Relaxed structures: TaVO5

Biaxial strain was applied to TaVO5 in the (001) plane. Positive strain is tensile. Indices refer to the conventional cell of the ordered crystal (P21/m). The atoms and the rest of the lattice relaxed, so that the only stress is the imposed one.

TaVO5 (P21/m), -1.2% biaxial strain in the (001) plane, relaxed in PBEsol (GPAW):
{"group": "P2_1/m", "cell": {"a": 3.866, "b": 3.679, "c": 12.504, "beta": 90.29}, "sites": [["O", "2e", 0.0001, 0.25, 0.5643], ["O", "2e", 0.0053, 0.25, 0.9351], ["O", "2e", 0.0057, 0.75, 0.767], ["O", "2e", 0.4943, 0.25, 0.0925], ["O", "2e", 0.4971, 0.25, 0.3864], ["Ta", "2e", 0.0063, 0.75, 0.6148], ["V", "2e", 0.0938, 0.75, 0.9068]]}

TaVO5 (P21/m), +1.2% biaxial strain in the (001) plane, relaxed in PBEsol (GPAW):
{"group": "P2_1/m", "cell": {"a": 3.959, "b": 3.768, "c": 12.261, "beta": 90.21}, "sites": [["O", "2e", 0.0016, 0.75, 0.433], ["O", "2e", 0.0067, 0.25, 0.2335], ["O", "2e", 0.0131, 0.75, 0.0656], ["O", "2e", 0.4875, 0.75, 0.6102], ["O", "2e", 0.4999, 0.25, 0.0921], ["Ta", "2e", 0.0466, 0.25, 0.3882], ["V", "2e", 0.099, 0.25, 0.0915]]}

TaVO5 (P21/m), +2.4% biaxial strain in the (001) plane, relaxed in PBEsol (GPAW):
{"group": "P2_1/m", "cell": {"a": 4.006, "b": 3.813, "c": 12.144, "beta": 90.4}, "sites": [["O", "2e", 0.004, 0.75, 0.4318], ["O", "2e", 0.0058, 0.25, 0.2337], ["O", "2e", 0.0166, 0.75, 0.0658], ["O", "2e", 0.4869, 0.75, 0.6087], ["O", "2e", 0.4965, 0.25, 0.0919], ["Ta", "2e", 0.0566, 0.25, 0.3896], ["V", "2e", 0.1008, 0.25, 0.0907]]}

TaVO5 (P21/m), +2.4% biaxial strain in the (001) plane, other dimensions held, relaxed in PBEsol (GPAW):
{"group": "P2_1/m", "cell": {"a": 4.006, "b": 3.813, "c": 12.383, "beta": 90.01}, "sites": [["O", "2e", 0.0023, 0.25, 0.567], ["O", "2e", 0.0066, 0.75, 0.7655], ["O", "2e", 0.013, 0.25, 0.9357], ["O", "2e", 0.4916, 0.75, 0.9073], ["O", "2e", 0.4919, 0.25, 0.3904], ["Ta", "2e", 0.0498, 0.75, 0.6112], ["V", "2e", 0.0956, 0.75, 0.9079]]}
